Relaxed structures from a DFT study of InGaZnO4 (R3m) with Nb on 11.1% of the Zn sites (1.4×10²¹ cm⁻³); crystal with Ga and Zn in separate layers, periodic array of neutral dopants, at the undoped r2SCAN lattice

They can include metastable forms, forms that only their symmetry keeps from distorting, and reference structures, such as a clean host or a free molecule. Many lattices were held, and may come from another functional.

A doped cell (9 Ga, 9 In, 1 Nb, 36 O and 8 Zn atoms, net moment 1.8 μB), relaxed in r2SCAN on the undoped crystal's lattice:
63
Lattice="-4.966 8.6013 0 9.932 0 0 4.966 -0.9557 -8.5883" pbc="T T T"
Nb 4.97 4.798 -8.49
O 6.66 3.787 -8.053
O 4.964 6.759 -8.057
O 4.965 0.959 -8.042
O 8.281 0.96 -8.029
O 11.583 0.961 -8.03
O 3.275 3.79 -8.048
O 9.932 3.813 -8.034
O 1.661 6.689 -8.035
O 8.27 6.688 -8.036
O 4.967 4.785 -6.242
Ga 4.966 0.956 -6.064
Ga 8.278 0.958 -6.053
Ga 11.585 0.957 -6.053
O 3.309 1.911 -6.092
O 6.623 1.912 -6.095
O 9.932 1.91 -6.082
Ga 9.932 3.817 -6.058
O 1.657 4.775 -6.092
O 8.274 4.774 -6.093
Ga 1.656 6.692 -6.06
Ga 8.275 6.692 -6.061
O 0 7.646 -6.087
O 3.314 7.647 -6.088
O 6.617 7.647 -6.09
Ga 3.285 3.803 -6.009
Ga 6.648 3.803 -6.007
Ga 4.966 6.728 -5.998
O 1.658 0.954 -4.107
O 4.967 0.97 -4.118
O 8.273 0.954 -4.106
O 0.001 3.828 -4.112
O 3.348 3.838 -4.101
O 6.585 3.837 -4.1
O -1.661 6.687 -4.114
O 1.66 6.688 -4.113
O 4.966 6.656 -4.09
In 1.664 4.776 -3.062
In 8.269 4.776 -3.062
In 0 7.66 -3.079
In 3.314 1.908 -3.033
In 6.618 1.908 -3.031
In 9.932 1.909 -3.039
In 4.967 4.778 -2.959
In 3.308 7.648 -3.028
In 6.624 7.648 -3.027
O 3.32 -0.007 -1.983
O 6.612 -0.007 -1.983
O 9.932 -0.003 -1.976
O 1.657 2.876 -1.99
O 4.966 2.854 -1.965
O 8.275 2.876 -1.988
O 0.001 5.741 -1.993
O 3.292 5.738 -1.966
O 6.641 5.738 -1.964
Zn 3.263 0.047 -0.032
Zn 6.666 0.047 -0.031
Zn 1.67 2.806 -0.035
Zn 8.263 2.807 -0.035
Zn 4.966 2.86 -0.005
Zn 3.361 5.748 -0.014
Zn 6.573 5.749 -0.011
Zn 4.965 8.599 -0.01
